Trigonal NbV2S6 from first principles

This crystal was built from VS2 (P-3m1) by replacing 33.3% of the V by Nb in an ordered pattern.

Structure relaxed by r2SCAN+D3(BJ) in our DFT code. Also run on that structure: the hybrid HSE06+D3(BJ) (our DFT code) and LDA+SOC (VASP). Relaxed separately: rVV10 (our DFT code).

Computing times, on virtual CPUs of a shared AMD EPYC server
Method | k-points | One run
r2SCAN+D3(BJ) (our DFT code) | 6×6×5 | 54 s on 1 CPU
r2SCAN+D3(BJ) (GPAW) | 6×6×5 | not given
rVV10 (our DFT code) | 6×6×5 | 32 s on 1 CPU
LDA+SOC (VASP) | 6×6×5 | not given
TM (VASP) | 6×6×5 | not given
revTPSS (VASP) | 6×6×5 | not given
HSE06+D3(BJ) (our DFT code) | 6×6×5 | 2.8 min on 6 CPUs
PBEsol+DMFT (w2dynamics) | 6×6×6 | not given
One run is the wall time to compute the 9-atom cell from scratch, at fixed geometry with those k-points, plus any analysis of its bands, orbitals and charges, which differs between methods. DMFT's k-points and times are for primitive cells, which can have fewer atoms, and one run covers its bands and all the iterations of its loop.

r2SCAN+D3(BJ) tends to overstate a metal's moments. The formation energy's elemental references include the S8 molecule. HSE06+D3(BJ) tends to make a metal's bands too wide and its moments too large, so a GGA is often nearer to measurement. The density of states is a broadened average over interpolated bands, and can be 20% or more from the value at the Fermi level itself. The spins were started parallel, and another order may lie lower.

data_NbV2S6
_symmetry_space_group_name_H-M 'P-31m'
_symmetry_Int_Tables_number 162
_cell_length_a 5.765
_cell_length_b 5.765
_cell_length_c 5.724
_cell_angle_alpha 90
_cell_angle_beta 90
_cell_angle_gamma 120
loop_
_atom_site_label
_atom_site_fract_x
_atom_site_fract_y
_atom_site_fract_z
S1 0 0.3412 0.2515
Nb1 0 0 0
V1 0.3333 0.6667 0

Property | r2SCAN+D3(BJ) | HSE06+D3(BJ) | rVV10 | LDA+SOC
Formation energy (eV/atom) | −1.156 | n/a | −1.030 | n/a
Spin moment per atom (μB) | 0.33 | 0.33 | 0.20 | 0.11
Volume per atom (Å³) | 18.31 | n/a | 18.60 | n/a
Density of states within 0.4 eV of E_F (states/eV per atom) | 0.51 | 0.22 | 0.66 | 0.71

It has no band gap in r2SCAN+D3(BJ), and the states at the Fermi level are mainly V d. It has none in HSE06+D3(BJ) either. Local-orbital PBEsol in the program CP2K has no result, as it didn't converge within the allowed steps. The hybrid HISS in our DFT code has no result, as its electronic state failed the program's own checks. Dynamical mean-field theory (PBEsol+DMFT in w2dynamics; U = 3 eV and J = 0.48 eV on Nb d; U = 4.9 eV and J = 0.64 eV on V d; a static U of 3 eV on S p) describes the paramagnet at 600 K. Such results depend on U and J, and some true Mott insulators stay metals. The paramagnet is a metal whose quasiparticles are damped, so its mass enhancement is rough. It has a mass enhancement of 1.6 and unscreened d moments of up to 0.8 μB.

At 0 K, rVV10 finds it unstable against strain.